Relaxed structures: BaAu4Bi

In BaAu4Bi, one Au atom in 16 was replaced by Ga, Ag or Pt. All runs used one cell of 24 atoms, in which the atoms and the lattice relaxed.

BaAu4Bi (F-43m), relaxed in PBEsol:
{"group": "F-43m", "cell": {"a": 8.106}, "sites": [["Au", "16e", 0.1249, 0.1249, 0.6249], ["Ba", "4a", 0, 0, 0], ["Bi", "4c", 0.25, 0.25, 0.25]]}

BaAu4Bi (F-43m), relaxed in HSE06:
{"group": "F-43m", "cell": {"a": 8.213}, "sites": [["Au", "16e", 0.125, 0.125, 0.625], ["Ba", "4a", 0, 0, 0], ["Bi", "4c", 0.25, 0.25, 0.25]]}

Ga substituting for Au in BaAu4Bi (F-43m), 1 in 16, relaxed in r2SCAN:
{"group": "R3m", "cell": {"a": 11.749, "c": 13.95}, "sites": [["Au", "9b", 0.004, 0.502, 0.6221], ["Au", "9b", 0.0833, 0.1666, 0.7809], ["Au", "9b", 0.169, 0.0845, 0.4648], ["Au", "18c", 0.0005, 0.2485, 0.1243], ["Ba", "3a", 0, 0, 0.9959], ["Ba", "9b", 0.0103, 0.5052, 0.0041], ["Bi", "3a", 0, 0, 0.2515], ["Bi", "9b", 0.0058, 0.5029, 0.2572], ["Ga", "3a", 0, 0, 0.6188]]}

Ga substituting for Au in BaAu4Bi (F-43m), 1 in 16, relaxed in PBEsol:
{"group": "R3m", "cell": {"a": 11.561, "c": 13.832}, "sites": [["Au", "9b", 0.003, 0.5015, 0.6233], ["Au", "9b", 0.0834, 0.1668, 0.783], ["Au", "9b", 0.1677, 0.0839, 0.4635], ["Au", "18c", 0.0002, 0.2492, 0.1248], ["Ba", "3a", 0, 0, 0.9973], ["Ba", "9b", 0.0086, 0.5043, 0.0028], ["Bi", "3a", 0, 0, 0.2517], ["Bi", "9b", 0.0031, 0.5016, 0.2545], ["Ga", "3a", 0, 0, 0.621]]}

Ga substituting for Au in BaAu4Bi (F-43m), 1 in 16, relaxed in HSE06:
{"group": "R3m", "cell": {"a": 11.729, "c": 13.999}, "sites": [["Au", "9b", 0.0031, 0.5015, 0.6231], ["Au", "9b", 0.0834, 0.1669, 0.7828], ["Au", "9b", 0.168, 0.084, 0.4631], ["Au", "18c", 0.0004, 0.249, 0.1247], ["Ba", "3a", 0, 0, 0.9974], ["Ba", "9b", 0.009, 0.5045, 0.003], ["Bi", "3a", 0, 0, 0.2523], ["Bi", "9b", 0.0046, 0.5023, 0.2552], ["Ga", "3a", 0, 0, 0.6203]]}

Ag substituting for Au in BaAu4Bi (F-43m), 1 in 16, relaxed in r2SCAN:
{"group": "R3m", "cell": {"a": 11.607, "c": 14.27}, "sites": [["Ag", "3a", 0, 0, 0.3767], ["Au", "9b", 0.0837, 0.1674, 0.54], ["Au", "9b", 0.1675, 0.0837, 0.2129], ["Au", "9b", 0.1677, 0.3353, 0.7085], ["Au", "18c", 0.0851, 0.418, 0.5407], ["Ba", "3a", 0, 0, 0.0055], ["Ba", "9b", 0.1691, 0.3381, 0.3311], ["Bi", "3a", 0, 0, 0.755], ["Bi", "9b", 0.1692, 0.3384, 0.0804]]}

Ag substituting for Au in BaAu4Bi (F-43m), 1 in 16, relaxed in PBEsol:
{"group": "R3m", "cell": {"a": 11.453, "c": 14.066}, "sites": [["Ag", "3a", 0, 0, 0.3761], ["Au", "9b", 0.0834, 0.1667, 0.541], ["Au", "9b", 0.1669, 0.0834, 0.2108], ["Au", "9b", 0.1673, 0.3345, 0.7085], ["Au", "18c", 0.084, 0.4172, 0.5411], ["Ba", "3a", 0, 0, 0.0029], ["Ba", "9b", 0.168, 0.3361, 0.3321], ["Bi", "3a", 0, 0, 0.7519], ["Bi", "9b", 0.168, 0.3361, 0.0818]]}

Ag substituting for Au in BaAu4Bi (F-43m), 1 in 16, relaxed in HSE06:
{"group": "R3m", "cell": {"a": 11.603, "c": 14.28}, "sites": [["Ag", "3a", 0, 0, 0.3764], ["Au", "9b", 0.0835, 0.167, 0.5414], ["Au", "9b", 0.1668, 0.0834, 0.2107], ["Au", "9b", 0.1672, 0.3345, 0.7084], ["Au", "18c", 0.0843, 0.4173, 0.5409], ["Ba", "3a", 0, 0, 0.0032], ["Ba", "9b", 0.1681, 0.3362, 0.332], ["Bi", "3a", 0, 0, 0.7524], ["Bi", "9b", 0.1681, 0.3363, 0.0817]]}

Pt substituting for Au in BaAu4Bi (F-43m), 1 in 16, relaxed in r2SCAN:
{"group": "R3m", "cell": {"a": 11.619, "c": 14.201}, "sites": [["Au", "9b", 0.0056, 0.5028, 0.6239], ["Au", "9b", 0.0853, 0.1706, 0.7796], ["Au", "9b", 0.1757, 0.0878, 0.471], ["Au", "18c", 0.0889, 0.4215, 0.7917], ["Ba", "3a", 0, 0, 0.9854], ["Ba", "9b", 0.0126, 0.5063, 0.0058], ["Bi", "3a", 0, 0, 0.2354], ["Bi", "9b", 0.0145, 0.5072, 0.2556], ["Pt", "3a", 0, 0, 0.6211]]}

Pt substituting for Au in BaAu4Bi (F-43m), 1 in 16, relaxed in PBEsol:
{"group": "R3m", "cell": {"a": 11.453, "c": 13.977}, "sites": [["Au", "9b", 0.0022, 0.5011, 0.6247], ["Au", "9b", 0.0842, 0.1685, 0.7852], ["Au", "9b", 0.1694, 0.0847, 0.4637], ["Au", "18c", 0.0859, 0.4191, 0.792], ["Ba", "3a", 0, 0, 0.9925], ["Ba", "9b", 0.0041, 0.5021, 0.0029], ["Bi", "3a", 0, 0, 0.2445], ["Bi", "9b", 0.009, 0.5045, 0.2529], ["Pt", "3a", 0, 0, 0.6228]]}

Pt substituting for Au in BaAu4Bi (F-43m), 1 in 16, relaxed in HSE06:
{"group": "R3m", "cell": {"a": 11.6, "c": 14.192}, "sites": [["Au", "9b", 0.0033, 0.5017, 0.6247], ["Au", "9b", 0.0848, 0.1696, 0.7822], ["Au", "9b", 0.172, 0.086, 0.4671], ["Au", "18c", 0.0873, 0.4203, 0.7921], ["Ba", "3a", 0, 0, 0.9888], ["Ba", "9b", 0.0077, 0.5038, 0.0042], ["Bi", "3a", 0, 0, 0.2393], ["Bi", "9b", 0.0119, 0.506, 0.2543], ["Pt", "3a", 0, 0, 0.6218]]}
